Relaxed structures: Pb4SnS4Se

One point defect at a time was put into Pb4SnS4Se: S vacancy (site 1 of 4); S interstitial; F interstitial. The perfect cell has 30 atoms. Its lattice was held, and the atoms relaxed.

Pb4SnS4Se (Cm), relaxed in r2SCAN:
{"group": "Cm", "cell": {"a": 14.026, "b": 4.226, "c": 10.431, "beta": 119.63}, "sites": [["Pb", "2a", 0.0967, 0.5, 0.4029], ["Pb", "2a", 0.2007, 0, 0.7949], ["Pb", "2a", 0.3017, 0.5, 0.1896], ["Pb", "2a", 0.4985, 0.5, 0.99], ["S", "2a", 0.1021, 0.5, 0.9038], ["S", "2a", 0.2994, 0.5, 0.6997], ["S", "2a", 0.4018, 0, 0.1007], ["S", "2a", 0.4947, 0.5, 0.5103], ["Se", "2a", 0.2026, 0, 0.3091], ["Sn", "2a", 0.4019, 0, 0.5989]]}

Pb4SnS4Se (Cm), relaxed in PBEsol:
{"group": "Cm", "cell": {"a": 13.854, "b": 4.178, "c": 10.24, "beta": 119.51}, "sites": [["Pb", "2a", 0.0952, 0.5, 0.4056], ["Pb", "2a", 0.201, 0, 0.7976], ["Pb", "2a", 0.3023, 0.5, 0.1945], ["Pb", "2a", 0.4992, 0.5, 0.9945], ["S", "2a", 0.1009, 0.5, 0.8978], ["S", "2a", 0.3008, 0.5, 0.6957], ["S", "2a", 0.4021, 0, 0.0975], ["S", "2a", 0.4945, 0.5, 0.5063], ["Se", "2a", 0.2019, 0, 0.3054], ["Sn", "2a", 0.4022, 0, 0.6049]]}

A neutral S vacancy (site 1 of 4) in Pb4SnS4Se (Cm), 30-atom cell, relaxed in r2SCAN:
29
Lattice="-7.0131 -6.339 0.0218 -7.0131 6.339 0.0218 5.1285 0 -9.0835" pbc="T T T"
S -3.757 -4.21 -8.128
S -3.757 4.21 -8.128
Pb -5.571 -1.97 -7.397
Pb -5.571 1.97 -7.397
Pb 1.371 0 -7.301
Se -7.635 0 -6.378
Se -0.6 -2.115 -6.248
Se -0.6 2.115 -6.248
Pb -2.606 -4.238 -5.42
Pb -2.606 4.238 -5.42
Pb -2.526 0 -5.345
S 2.393 0 -4.582
S -4.551 -2.247 -4.412
S -4.551 2.247 -4.412
Sn -6.28 -4.218 -3.687
Sn -6.28 4.218 -3.687
Sn -6.419 0 -3.489
S -1.432 0 -2.824
S -8.252 -2.015 -2.654
S -8.252 2.015 -2.654
Pb -3.192 -2.104 -1.868
Pb -3.192 2.104 -1.868
Pb -10.112 0 -1.596
S -5.134 0 -1.009
S -5.098 -4.189 -0.756
S -5.098 4.189 -0.756
Pb -7.033 -2.148 -0.068
Pb -7.033 2.148 -0.068
Pb 0.007 0 -0.05

A neutral S vacancy (site 1 of 4) in Pb4SnS4Se (Cm), 30-atom cell, relaxed in PBEsol:
29
Lattice="-6.9269 -6.267 0.0028 -6.9269 6.267 0.0028 5.0413 0 -8.9134" pbc="T T T"
S -3.735 -4.154 -8.041
S -3.735 4.154 -8.041
Pb -5.537 -2.013 -7.2
Pb 1.324 0 -7.161
Pb -5.537 2.013 -7.2
Se -0.592 -2.121 -6.224
Se -7.549 0 -6.201
Se -0.592 2.121 -6.224
Pb -2.611 -4.18 -5.294
Pb -2.573 0 -5.33
Pb -2.611 4.18 -5.294
S -4.498 -2.083 -4.409
S 2.42 0 -4.359
S -4.498 2.083 -4.409
Sn -6.293 -4.149 -3.522
Sn -6.293 0 -3.522
Sn -6.293 4.149 -3.522
S -1.239 0 -2.751
S -8.164 -2.074 -2.696
S -8.164 2.074 -2.696
Pb -3.137 -2.085 -1.8
Pb -3.137 2.085 -1.8
Pb -10.071 0 -1.747
S -5.044 -4.153 -0.874
S -5.02 0 -0.906
S -5.044 4.153 -0.874
Pb 0.005 0 -0.059
Pb -6.969 -2.041 -0.031
Pb -6.969 2.041 -0.031

A neutral S interstitial in Pb4SnS4Se (Cm), 30-atom cell, relaxed in r2SCAN:
31
Lattice="-7.0131 -6.339 0.0218 -7.0131 6.339 0.0218 5.1285 0 -9.0835" pbc="T T T"
S -0.399 -4.226 -8.97
Pb -2.031 -1.947 -8.898
Pb -2.031 6.173 -8.898
S -3.938 0.152 -8.13
S -3.938 4.074 -8.13
S -3.888 -4.226 -7.992
Pb -5.705 -2.082 -7.195
Pb 1.308 -0.031 -7.217
Pb -5.554 2.113 -6.872
Se -0.668 2.113 -6.523
Se -0.785 -2.071 -6.189
Se -7.798 -0.042 -6.167
Pb -2.668 -4.226 -5.278
Pb -2.607 0.034 -5.303
Pb -2.607 4.192 -5.303
S -4.528 -1.905 -4.486
S -4.528 6.131 -4.486
S -4.63 2.113 -4.089
Sn -6.568 -4.226 -3.775
Sn -6.278 -0.001 -3.423
Sn -6.278 4.227 -3.423
S -1.194 0.226 -2.751
S -8.207 -2.339 -2.729
S -8.311 2.113 -2.73
Pb -3.026 -1.982 -1.863
S -4.722 -4.226 -1.756
Pb -10.039 -0.131 -1.842
Pb -3.122 2.113 -1.635
S -5.145 -0.112 -0.867
S -5.145 4.338 -0.867
Pb -7.086 2.113 -0.054

A neutral S interstitial in Pb4SnS4Se (Cm), 30-atom cell, relaxed in PBEsol:
31
Lattice="-6.9269 -6.267 0.0028 -6.9269 6.267 0.0028 5.0413 0 -8.9134" pbc="T T T"
S -0.459 -4.178 -8.817
Pb -2.048 -1.91 -8.78
Pb -2.048 6.088 -8.78
S -3.904 0.139 -7.967
S -3.904 4.039 -7.967
S -3.824 -4.178 -7.88
Pb -5.665 -2.054 -7.099
Pb 1.262 -0.035 -7.102
Pb -5.551 2.089 -6.745
Se -0.703 2.089 -6.377
Se -0.754 -2.048 -6.07
Se -7.681 -0.041 -6.067
Pb -2.675 -4.178 -5.209
Pb -2.626 0.047 -5.218
Pb -2.626 4.131 -5.218
S -4.5 -1.962 -4.411
S -4.5 6.14 -4.411
S -4.539 2.089 -4.067
Sn -6.416 -4.178 -3.749
Sn -6.281 -0.016 -3.412
Sn -6.281 4.194 -3.412
S -8.073 -2.265 -2.693
S -1.146 0.176 -2.695
S -8.18 2.089 -2.712
Pb -3.002 -1.915 -1.824
Pb -9.929 -0.174 -1.821
S -4.605 -4.178 -1.733
Pb -3.101 2.089 -1.618
S -5.064 -0.069 -0.856
S -5.064 4.247 -0.856
Pb -6.998 2.089 -0.082

A neutral F interstitial in Pb4SnS4Se (Cm), 30-atom cell, relaxed in r2SCAN:
31
Lattice="-7.0131 -6.339 0.0218 -7.0131 6.339 0.0218 5.1285 0 -9.0835" pbc="T T T"
Pb -1.864 -2.113 -8.993
Pb -1.895 2.136 -9.016
Pb -1.895 6.316 -9.016
F 0.601 -2.113 -8.562
S -3.824 -4.232 -8.135
S -3.824 0.006 -8.135
S -3.582 4.226 -7.972
Pb -5.699 -2.113 -7.2
Pb 1.329 -0.1 -7.221
Pb -5.684 2.213 -7.199
Se -7.667 0.059 -6.276
Se -0.654 2.054 -6.298
Se -0.78 -2.113 -5.961
Pb -2.574 4.226 -5.32
Pb -2.696 -4.226 -5.221
Pb -2.696 0 -5.221
S 2.35 -0.124 -4.466
S -4.663 2.237 -4.444
S -4.55 -2.113 -4.343
Sn -6.436 -4.291 -3.485
Sn -6.436 0.065 -3.485
Sn -6.372 4.226 -3.498
S -1.301 0.112 -2.694
S -8.314 2.001 -2.672
S -8.122 -2.113 -2.615
Pb -3.374 -2.113 -1.655
Pb -10.173 -0.051 -1.698
Pb -3.16 2.164 -1.72
S -5.168 -4.388 -1.133
S -5.168 0.162 -1.133
S -5.096 4.226 -0.749

A neutral F interstitial in Pb4SnS4Se (Cm), 30-atom cell, relaxed in PBEsol:
31
Lattice="-6.9269 -6.267 0.0028 -6.9269 6.267 0.0028 5.0413 0 -8.9134" pbc="T T T"
Pb -1.864 -2.089 -8.852
Pb -8.825 -0.003 -8.872
Pb -1.898 2.092 -8.875
F 0.576 -2.089 -8.425
S -3.784 -4.173 -7.973
S -3.784 -0.005 -7.973
S -3.577 4.178 -7.88
Pb -5.652 -2.089 -7.09
Pb 1.277 -0.091 -7.125
Pb -5.65 2.18 -7.122
Se -7.589 0.051 -6.143
Se -0.662 2.038 -6.145
Se -0.781 -2.089 -5.891
Pb -2.697 -4.192 -5.18
Pb -2.697 0.014 -5.18
Pb -2.588 4.178 -5.219
S 2.329 -0.083 -4.352
S -4.563 -2.089 -4.295
S -4.598 2.172 -4.349
Sn -6.337 -4.233 -3.455
Sn -6.337 0.055 -3.455
Sn -6.361 4.178 -3.408
S -8.059 -2.089 -2.622
S -1.28 0.025 -2.628
S -8.207 2.064 -2.625
Pb -3.244 -2.089 -1.656
Pb -10.063 -0.046 -1.727
Pb -3.136 2.135 -1.73
S -5.086 -4.355 -1.06
S -5.086 0.177 -1.06
S -5.038 4.178 -0.805
